Orthorhombic Ta4SiCN2 from first principles

Ta4SiCN2 was built from Mo4SiCN2 (Pmm2; itself made from Mo2CN by substitution) by replacing Mo by Ta.

The geometry is from PBEsol (our DFT code, 420 eV cutoff) under symmetry constraints. Values from the hybrid HSE06 (our DFT code) follow a separate relaxation.

Computing times, on virtual CPUs of a shared AMD EPYC server
Method | k-points | One run
PBEsol (our DFT code) | 13×7×8 | 93 s on 1 CPU
r2SCAN (our DFT code) | 13×7×8 | 2.1 min on 1 CPU
rMS-RPBEl (VASP) | 13×7×8 | not given
HSE06 (our DFT code) | 11×6×7 | 1.7 min on 6 CPUs
HISS (our DFT code) | 11×6×7 | 1.6 min on 6 CPUs
One run is the wall time to compute the 8-atom cell from scratch, at fixed geometry with those k-points, plus any analysis of its bands, orbitals and charges, which differs between methods.

The formation energy's elemental references include diamond-cubic C. The resistivity is only the part that phonons cause in a perfect, ordered crystal, by the Boltzmann equation with harmonic phonons and no thermal expansion. In tests, half of 74 compounds measured 1.1 to 2 times r2SCAN's value, or 1.2 to 2.1 times PBEsol's, in part from their defects. A quarter measured more, carbides often several times as much, and a few about a third less than was computed. Spin-orbit coupling is left out, and can matter with Ta: in tests with Ta, W, Re, Ir and Pt, leaving it out put the resistivity 4 to 36% low. The mean over directions is the inverse of the mean conductivity, and is near a polycrystal's value. HSE06 tends to make a metal's bands too wide and its moments too large, so a GGA is often nearer to measurement.

data_Ta4SiCN2
_symmetry_space_group_name_H-M 'Pmm2'
_symmetry_Int_Tables_number 25
_cell_length_a 2.95
_cell_length_b 6.157
_cell_length_c 5.395
_cell_angle_alpha 90
_cell_angle_beta 90
_cell_angle_gamma 90
loop_
_atom_site_label
_atom_site_fract_x
_atom_site_fract_y
_atom_site_fract_z
C1 0 0 0.0154
N1 0.5 0 0.4941
N2 0.5 0.5 0.4883
Si1 0 0.5 0.9987
Ta1 0.5 0.2181 0.8214
Ta2 0 0.2437 0.347

Property | PBEsol | HSE06
Formation energy (eV/atom) | −0.507 | −0.455
Volume per atom (Å³) | 12.25 | 12.34
Resistivity from phonons at 300 K (mean over directions), in μΩ cm | 65.2 | n/a
Bulk modulus (GPa) | 272 | n/a

It has no band gap in PBEsol, and the states at the Fermi level are mainly Ta d. It has none in HSE06 or HISS either. rMS-RPBEl in the program VASP disagrees on the formation energy, giving −0.290 eV/atom.

At 0 K, PBEsol finds no imaginary vibration in a supercell of 128 atoms, though r2SCAN in our DFT code finds an imaginary vibration in a supercell of 128 atoms, which may only come from too few k-points.